Relaxed structures: Ca2Mg3Ir

Films of Ca2Mg3Ir with (10-10) faces were cut to different thicknesses. Each has the bulk's composition, and bare surfaces. Indices refer to the conventional cell of the ordered crystal (P63/mmc). The in-plane lattice was held at the bulk's, and all atoms relaxed.

Ca2Mg3Ir (P63/mmc), relaxed in r2SCAN+D3(BJ):
{"group": "P6_3/mmc", "cell": {"a": 5.868, "c": 9.139}, "sites": [["Ca", "4f", "1/3", "2/3", 0.0508], ["Ir", "2a", 0, 0, 0], ["Mg", "6h", 0.158, 0.3161, 0.75]]}

The (10-10) surface of Ca2Mg3Ir (P63/mmc), 5.1 Å film, relaxed in r2SCAN:
12
Lattice="5.9218 0 0 0 9.1864 0 0 0 16.3925" pbc="T T F"
Ca 0 0.433 6.57
Mg 2.961 2.297 6.572
Ca 0 4.16 6.57
Mg 1.576 6.89 7.373
Mg 4.346 6.89 7.373
Ir 2.961 0 8.196
Ir 2.961 4.593 8.196
Mg 1.576 2.297 9.02
Mg 4.346 2.297 9.02
Ca 0 5.026 9.823
Mg 2.961 6.89 9.821
Ca 0 8.753 9.823

The (10-10) surface of Ca2Mg3Ir (P63/mmc), 5.1 Å film, relaxed in PBEsol:
12
Lattice="5.8707 0 0 0 9.1313 0 0 0 16.3925" pbc="T T F"
Ca 0 0.442 6.594
Mg 2.935 2.283 6.57
Ca 0 4.124 6.594
Mg 1.554 6.848 7.363
Mg 4.316 6.848 7.363
Ir 2.935 0 8.196
Ir 2.935 4.566 8.196
Mg 1.554 2.283 9.029
Mg 4.316 2.283 9.029
Ca 0 5.008 9.798
Mg 2.935 6.848 9.823
Ca 0 8.689 9.798

The (10-10) surface of Ca2Mg3Ir (P63/mmc), 5.1 Å film, relaxed in r2SCAN+D3(BJ):
12
Lattice="5.8677 0 0 0 9.1377 0 0 0 16.3925" pbc="T T F"
Ca 0 0.429 6.565
Mg 2.934 2.284 6.572
Ca 0 4.14 6.565
Mg 1.558 6.853 7.368
Mg 4.31 6.853 7.368
Ir 2.934 0 8.196
Ir 2.934 4.569 8.196
Mg 1.558 2.284 9.025
Mg 4.31 2.284 9.025
Ca 0 4.998 9.827
Mg 2.934 6.853 9.82
Ca 0 8.709 9.827

The (10-10) surface of Ca2Mg3Ir (P63/mmc), 10.2 Å film, relaxed in r2SCAN:
24
Lattice="5.9218 0 0 0 9.1864 0 0 0 21.4812" pbc="T T F"
Mg 2.961 2.297 6.547
Ca 0 0.419 6.588
Ca 0 4.175 6.588
Mg 1.578 6.89 7.38
Mg 4.344 6.89 7.38
Ir 2.961 0.002 8.264
Ir 2.961 4.591 8.264
Mg 1.554 2.297 8.978
Mg 4.367 2.297 8.978
Mg 2.961 6.89 9.807
Ca 0 5.063 9.941
Ca 0 8.717 9.941
Ca 2.961 0.469 11.54
Ca 2.961 4.124 11.54
Mg 0 2.297 11.674
Mg 1.407 6.89 12.504
Mg 4.515 6.89 12.504
Ir 0 4.595 13.217
Ir 0 9.184 13.217
Mg 1.383 2.297 14.101
Mg 4.539 2.297 14.101
Ca 2.961 5.012 14.893
Mg 0 6.89 14.934
Ca 2.961 8.768 14.893

The (10-10) surface of Ca2Mg3Ir (P63/mmc), 10.2 Å film, relaxed in PBEsol:
24
Lattice="5.8707 0 0 0 9.1313 0 0 0 21.4812" pbc="T T F"
Ca 0 0.426 6.639
Mg 2.935 2.283 6.562
Ca 0 4.14 6.639
Mg 1.555 6.848 7.39
Mg 4.316 6.848 7.39
Ir 2.935 0.004 8.283
Ir 2.935 4.562 8.283
Mg 1.533 2.283 9.001
Mg 4.338 2.283 9.001
Mg 2.935 6.848 9.818
Ca 0 5.036 9.949
Ca 0 8.661 9.949
Ca 2.935 0.47 11.532
Ca 2.935 4.096 11.532
Mg 0 2.283 11.663
Mg 1.402 6.848 12.48
Mg 4.468 6.848 12.48
Ir 0 4.57 13.198
Ir 0 9.127 13.198
Mg 1.38 2.283 14.091
Mg 4.49 2.283 14.091
Ca 2.935 4.991 14.842
Ca 2.935 8.705 14.842
Mg 0 6.848 14.919

The (10-10) surface of Ca2Mg3Ir (P63/mmc), 10.2 Å film, relaxed in r2SCAN+D3(BJ):
24
Lattice="5.8677 0 0 0 9.1377 0 0 0 21.4812" pbc="T T F"
Ca 0 0.416 6.593
Mg 2.934 2.284 6.559
Ca 0 4.153 6.593
Mg 1.559 6.853 7.388
Mg 4.309 6.853 7.388
Ir 2.934 0.002 8.271
Ir 2.934 4.567 8.271
Mg 1.536 2.284 8.991
Mg 4.332 2.284 8.991
Mg 2.934 6.853 9.814
Ca 0 5.037 9.936
Ca 0 8.669 9.936
Ca 2.934 0.468 11.545
Ca 2.934 4.1 11.545
Mg 0 2.284 11.668
Mg 1.398 6.853 12.491
Mg 4.47 6.853 12.491
Ir 0 4.571 13.21
Ir 0 9.136 13.21
Mg 1.375 2.284 14.094
Mg 4.493 2.284 14.094
Ca 2.934 4.985 14.888
Mg 0 6.853 14.922
Ca 2.934 8.722 14.888

The (10-10) surface of Ca2Mg3Ir (P63/mmc), 15.3 Å film, relaxed in r2SCAN:
36
Lattice="5.9218 0 0 0 9.1864 0 0 0 26.57" pbc="T T F"
Mg 2.961 2.297 6.545
Ca 0 0.42 6.564
Ca 0 4.173 6.564
Mg 1.581 6.89 7.351
Mg 4.341 6.89 7.351
Ir 2.961 0 8.251
Ir 2.961 4.593 8.251
Mg 1.551 2.297 8.978
Mg 4.371 2.297 8.978
Mg 2.961 6.89 9.795
Ca 0 5.07 9.898
Ca 0 8.709 9.898
Ca 2.961 0.459 11.547
Ca 2.961 4.134 11.547
Mg 0 2.297 11.664
Mg 1.398 6.89 12.502
Mg 4.524 6.89 12.502
Ir 0 0 13.285
Ir 0 4.593 13.285
Mg 1.398 2.297 14.068
Mg 4.524 2.297 14.068
Mg 0 6.89 14.906
Ca 2.961 5.052 15.023
Ca 2.961 8.727 15.023
Ca 0 0.477 16.671
Ca 0 4.116 16.671
Mg 2.961 2.297 16.775
Mg 1.551 6.89 17.592
Mg 4.371 6.89 17.592
Ir 2.961 0 18.319
Ir 2.961 4.594 18.319
Mg 1.581 2.297 19.219
Mg 4.341 2.297 19.219
Ca 0 5.013 20.006
Mg 2.961 6.89 20.025
Ca 0 8.766 20.006

The (10-10) surface of Ca2Mg3Ir (P63/mmc), 15.3 Å film, relaxed in PBEsol:
36
Lattice="5.8707 0 0 0 9.1313 0 0 0 26.57" pbc="T T F"
Ca 0 0.426 6.642
Mg 2.935 2.283 6.583
Ca 0 4.139 6.642
Mg 1.557 6.848 7.387
Mg 4.314 6.848 7.387
Ir 2.935 0.003 8.293
Ir 2.935 4.563 8.293
Mg 1.53 2.283 9.024
Mg 4.341 2.283 9.024
Mg 2.935 6.848 9.83
Ca 0 5.041 9.932
Ca 0 8.656 9.932
Ca 2.935 0.457 11.562
Ca 2.935 4.108 11.562
Mg 0 2.283 11.671
Mg 1.396 6.848 12.501
Mg 4.475 6.848 12.501
Ir 0 0 13.285
Ir 0 4.566 13.285
Mg 1.396 2.283 14.069
Mg 4.475 2.283 14.069
Mg 0 6.848 14.899
Ca 2.935 5.023 15.008
Ca 2.935 8.674 15.008
Ca 0 0.476 16.638
Ca 0 4.09 16.638
Mg 2.935 2.283 16.74
Mg 1.53 6.848 17.546
Mg 4.341 6.848 17.546
Ir 2.935 4.568 18.277
Ir 2.935 9.128 18.277
Mg 1.557 2.283 19.183
Mg 4.314 2.283 19.183
Ca 0 4.992 19.928
Ca 0 8.705 19.928
Mg 2.935 6.848 19.987

The (10-10) surface of Ca2Mg3Ir (P63/mmc), 15.3 Å film, relaxed in r2SCAN+D3(BJ):
36
Lattice="5.8677 0 0 0 9.1377 0 0 0 26.57" pbc="T T F"
Ca 0 0.417 6.591
Mg 2.934 2.284 6.577
Ca 0 4.151 6.591
Mg 1.562 6.853 7.381
Mg 4.306 6.853 7.381
Ir 2.934 0 8.282
Ir 2.934 4.569 8.282
Mg 1.532 2.284 9.01
Mg 4.335 2.284 9.01
Mg 2.934 6.853 9.821
Ca 0 5.045 9.917
Ca 0 8.662 9.917
Ca 2.934 0.459 11.565
Ca 2.934 4.11 11.565
Mg 0 2.284 11.672
Mg 1.39 6.853 12.502
Mg 4.478 6.853 12.502
Ir 0 0 13.285
Ir 0 4.569 13.285
Mg 1.39 2.284 14.068
Mg 4.478 2.284 14.068
Mg 0 6.853 14.898
Ca 2.934 5.028 15.005
Ca 2.934 8.679 15.005
Ca 0 0.476 16.653
Mg 2.934 2.284 16.749
Ca 0 4.093 16.653
Mg 1.532 6.853 17.56
Mg 4.335 6.853 17.56
Ir 2.934 0 18.288
Ir 2.934 4.569 18.288
Mg 1.562 2.284 19.189
Mg 4.306 2.284 19.189
Ca 0 4.986 19.979
Mg 2.934 6.853 19.993
Ca 0 8.72 19.979
